Relaxed structures: HfTi5V2N4

One point defect at a time was put into HfTi5V2N4: Ti vacancy (site 3 of 5); N interstitial. The perfect cell has 36 atoms. Its lattice was held, and the atoms relaxed.

HfTi5V2N4 (Pm), relaxed in r2SCAN+SOC:
{"group": "Pm", "cell": {"a": 6.878, "b": 3.019, "c": 7.045, "beta": 91.49}, "sites": [["Hf", "1b", 0.4764, 0.5, 0.2891], ["N", "1a", 0.0027, 0, 0.9998], ["N", "1a", 0.494, 0, 0.5067], ["N", "1b", 0.0054, 0.5, 0.5108], ["N", "1b", 0.5017, 0.5, 0.9854], ["Ti", "1a", 0.2934, 0, 0.9652], ["Ti", "1a", 0.7089, 0, 0.9967], ["Ti", "1a", 0.8001, 0, 0.5016], ["Ti", "1b", 0.0199, 0.5, 0.2077], ["Ti", "1b", 0.5101, 0.5, 0.7006], ["V", "1a", 0.1975, 0, 0.5388], ["V", "1b", 0.99, 0.5, 0.7978]]}

A neutral Ti vacancy (site 3 of 5) in HfTi5V2N4 (Pm), 36-atom cell, relaxed in r2SCAN:
35
Lattice="-0.0927 0 6.8787 7.0486 0 -0.0959 0 9.0555 0" pbc="T T T"
N -0.001 0 0.002
N 3.609 1.507 0.02
N 3.604 4.528 -0.025
N 3.609 7.548 0.02
Ti 1.446 1.458 0.077
Ti 1.465 4.528 0.069
Ti 1.446 7.598 0.077
V 3.729 3.014 1.316
V 3.729 6.041 1.316
V 3.745 0 1.359
Ti 6.79 3.048 1.858
Ti 6.79 6.008 1.858
Ti 6.789 0 2.016
Hf 1.973 1.509 3.315
N 6.898 1.531 3.345
Hf 1.991 4.528 3.257
N 6.892 4.528 3.321
Hf 1.973 7.547 3.315
N 6.898 7.524 3.345
N 3.53 0 3.436
Ti 4.916 1.513 3.426
N 3.518 3.007 3.358
Ti 4.888 4.528 3.401
N 3.518 6.049 3.358
Ti 4.916 7.542 3.426
Ti 6.921 3.035 4.729
Ti 6.921 6.02 4.729
Ti 3.496 0 5.521
Ti 3.504 2.994 5.466
Ti 3.504 6.062 5.466
V 5.551 1.409 6.781
N -0.084 2.981 6.826
V 5.533 4.528 6.758
N -0.084 6.075 6.826
V 5.551 7.646 6.781

A neutral Ti vacancy (site 3 of 5) in HfTi5V2N4 (Pm), 36-atom cell, relaxed in PBEsol:
35
Lattice="-0.091 0 6.8343 7.0098 0 -0.094 0 8.9897 0" pbc="T T T"
N 3.587 1.495 0.02
N 3.584 4.495 -0.013
N 3.587 7.495 0.02
Ti 1.43 1.454 0.077
Ti 1.45 4.495 0.074
Ti 1.43 7.535 0.077
V 3.711 0 1.346
V 3.717 2.99 1.31
V 3.717 6 1.31
Ti 6.748 3.023 1.861
Ti 6.748 5.967 1.861
Ti 6.746 0 1.991
Hf 1.988 4.495 3.23
Hf 1.965 1.496 3.288
N 6.864 1.512 3.324
N 3.509 2.983 3.338
N 6.862 4.495 3.302
N 3.509 6.007 3.338
Hf 1.965 7.494 3.288
N 6.864 7.478 3.324
N 3.517 0 3.401
Ti 4.894 1.497 3.425
Ti 4.867 4.495 3.399
Ti 4.894 7.493 3.425
Ti 6.896 3.009 4.7
Ti 6.896 5.981 4.7
Ti 3.471 2.974 5.435
Ti 3.471 6.016 5.435
Ti 3.472 0 5.476
N 6.917 0 6.721
V 5.529 1.414 6.717
N 6.913 2.967 6.698
V 5.51 4.495 6.703
N 6.913 6.023 6.698
V 5.529 7.576 6.717

A neutral Ti vacancy (site 3 of 5) in HfTi5V2N4 (Pm), 36-atom cell, relaxed in r2SCAN+SOC:
35
Lattice="-0.0893 0 6.8774 7.0445 0 -0.0924 0 9.0571 0" pbc="T T T"
N -0.001 0 0.002
N 3.606 1.507 0.022
N 3.601 4.529 -0.024
N 3.606 7.55 0.022
Ti 1.446 1.458 0.077
Ti 1.465 4.529 0.071
Ti 1.446 7.599 0.077
V 3.726 3.015 1.318
V 3.726 6.042 1.318
V 3.743 0 1.361
Ti 6.789 3.048 1.861
Ti 6.789 6.009 1.861
Ti 6.79 0 2.019
Hf 1.974 1.509 3.317
N 6.896 1.531 3.349
Hf 1.992 4.529 3.256
N 6.89 4.529 3.324
Hf 1.974 7.548 3.317
N 6.896 7.526 3.349
N 3.528 0 3.437
Ti 4.915 1.513 3.425
N 3.516 3.007 3.359
Ti 4.886 4.529 3.399
N 3.516 6.05 3.359
Ti 4.915 7.544 3.425
Ti 6.918 3.037 4.732
Ti 6.918 6.02 4.732
Ti 3.497 0 5.522
Ti 3.507 2.994 5.467
Ti 3.507 6.063 5.467
V 5.551 1.41 6.785
N -0.079 2.982 6.825
V 5.533 4.529 6.762
N -0.079 6.075 6.825
V 5.551 7.647 6.785

A neutral N interstitial in HfTi5V2N4 (Pm), 36-atom cell, relaxed in r2SCAN:
37
Lattice="-0.0927 0 6.8787 7.0486 0 -0.0959 0 9.0555 0" pbc="T T T"
N 7.043 3.015 -0.083
N 7.043 6.04 -0.083
N 3.589 1.518 -0.007
N 3.585 4.528 0.003
N 3.589 7.538 -0.007
Ti 1.448 1.472 0.148
Ti 1.456 4.528 0.132
Ti 1.448 7.583 0.148
V 3.718 0 1.345
V 3.823 3.009 1.313
V 3.823 6.046 1.313
N 1.75 0 1.636
Ti 6.795 0 1.898
Ti 6.745 3.038 1.92
Ti 6.745 6.018 1.92
Hf 2.016 1.502 3.227
Hf 2.001 4.528 3.22
Hf 2.016 7.553 3.227
N 6.921 1.508 3.335
N 6.921 7.548 3.335
N 3.593 0 3.425
N 3.532 3.025 3.359
N 6.91 4.528 3.354
N 3.532 6.03 3.359
Ti 4.91 1.523 3.472
Ti 4.9 4.528 3.48
Ti 4.91 7.533 3.472
Ti 6.97 0 4.76
Ti -0.052 3.026 4.871
Ti -0.052 6.03 4.871
Ti 3.454 0 5.473
Ti 3.427 3.03 5.464
Ti 3.427 6.025 5.464
N 6.844 0 6.728
V 5.516 1.521 6.711
V 5.524 4.528 6.713
V 5.516 7.534 6.711

A neutral N interstitial in HfTi5V2N4 (Pm), 36-atom cell, relaxed in PBEsol:
37
Lattice="-0.091 0 6.8343 7.0098 0 -0.094 0 8.9897 0" pbc="T T T"
N 6.998 2.994 -0.082
N 6.998 5.996 -0.082
N 3.571 1.509 -0.004
N 3.571 4.495 0.007
N 3.571 7.481 -0.004
Ti 1.437 1.459 0.145
Ti 1.445 4.495 0.13
Ti 1.437 7.53 0.145
V 3.684 0 1.328
V 3.794 2.992 1.309
V 3.794 5.997 1.309
N 1.737 0 1.622
Ti 6.759 0 1.897
Ti 6.703 3.016 1.914
Ti 6.703 5.974 1.914
Hf 2.007 1.491 3.205
Hf 1.993 4.495 3.198
Hf 2.007 7.498 3.205
N 6.883 1.501 3.314
N 3.52 3.003 3.338
N 6.875 4.495 3.332
N 3.52 5.987 3.338
N 6.883 7.489 3.314
N 3.578 0 3.394
Ti 4.885 1.513 3.463
Ti 4.875 4.495 3.471
Ti 4.885 7.477 3.463
Ti 6.935 0 4.724
Ti -0.042 3.003 4.834
Ti -0.042 5.987 4.834
Ti 3.433 0 5.437
Ti 3.402 3.008 5.432
Ti 3.402 5.982 5.432
N 6.802 0 6.689
V 5.493 1.513 6.66
V 5.505 4.495 6.663
V 5.493 7.477 6.66

A neutral N interstitial in HfTi5V2N4 (Pm), 36-atom cell, relaxed in r2SCAN+SOC:
37
Lattice="-0.0893 0 6.8774 7.0445 0 -0.0924 0 9.0571 0" pbc="T T T"
N 7.039 3.016 -0.08
N 7.039 6.041 -0.08
N 3.587 1.518 -0.006
N 3.582 4.529 0.004
N 3.587 7.539 -0.006
Ti 1.448 1.472 0.148
Ti 1.455 4.529 0.132
Ti 1.448 7.585 0.148
V 3.717 0 1.347
V 3.819 3.01 1.315
V 3.819 6.047 1.315
N 1.75 0 1.637
Ti 6.792 0 1.901
Ti 6.745 3.038 1.924
Ti 6.745 6.019 1.924
Hf 2.017 1.502 3.228
Hf 2.002 4.529 3.221
Hf 2.017 7.555 3.228
N 6.919 1.508 3.338
N 6.919 7.549 3.338
N 3.591 0 3.426
N 3.53 3.026 3.36
N 6.908 4.529 3.358
N 3.53 6.031 3.36
Ti 4.909 1.523 3.471
Ti 4.899 4.529 3.479
Ti 4.909 7.534 3.471
Ti 6.967 0 4.763
Ti -0.051 3.026 4.871
Ti -0.051 6.031 4.871
Ti 3.457 0 5.473
Ti 3.429 3.031 5.464
Ti 3.429 6.026 5.464
N 6.844 0 6.73
V 5.516 1.522 6.715
V 5.524 4.529 6.718
V 5.516 7.536 6.715
